FePtNi6 (Fm-3m)

FePtNi6 was modelled from PtNi3 (Pm-3m) by replacing 50% of the Pt by Fe in an ordered pattern.

PBEsol: plane-wave DFT (our DFT code), gave the structure
PET-OMat-S: machine-learned potential, relaxed for itself

Computing times, on virtual CPUs of a shared Intel Xeon (Granite Rapids) server
Method | k-points | One run
PBEsol (our DFT code) | 9×9×9 | 2.1 min on 1 CPU
TPSS (VASP) | 9×9×9 | not given
PET-OMat-S | n/a | under 1 s on 1 CPU
One run is the wall time to compute the 8-atom cell from scratch, at fixed geometry with those k-points, plus any analysis of its bands, orbitals and charges, which differs between methods.

The density of states is a broadened average over interpolated bands, and can be 20% or more from the value at the Fermi level itself. Bulk FePtNi6 was computed with parallel spins. At its relaxed geometry under PBEsol, the lower of two antiparallel starts ends about 40 meV per magnetic atom higher, and no other order was tried.

data_FePtNi6
_symmetry_space_group_name_H-M 'Fm-3m'
_symmetry_Int_Tables_number 225
_cell_length_a 7.102
_cell_length_b 7.102
_cell_length_c 7.102
_cell_angle_alpha 90
_cell_angle_beta 90
_cell_angle_gamma 90
loop_
_atom_site_label
_atom_site_fract_x
_atom_site_fract_y
_atom_site_fract_z
Ni1 0 0.25 0.25
Fe1 0 0 0
Pt1 0 0 0.5

At 0 K, PBEsol finds no imaginary vibration at the zone centre. Its PBEsol energy of mixing from PtNi3 and FeNi3 in the Pm-3m structure is +13 meV/atom.

Property | Method and value
Formation energy (eV/atom) | PBEsol gives −0.059, PET-OMat-S gives −0.066
Spin moment per atom (μB) | PBEsol gives 0.86
Volume per atom (Å³) | PBEsol gives 11.19, PET-OMat-S gives 11.62
Bulk modulus (GPa) | PBEsol gives 232, PET-OMat-S gives 185
Density of states within 0.4 eV of E_F (states/eV per atom) | PBEsol gives 1.16
Shear modulus (GPa) | PBEsol gives 106, PET-OMat-S gives 93
Debye temperature from elasticity (K) | PBEsol gives 457, PET-OMat-S gives 431

It has no band gap in PBEsol, and the states at the Fermi level are mainly Ni d.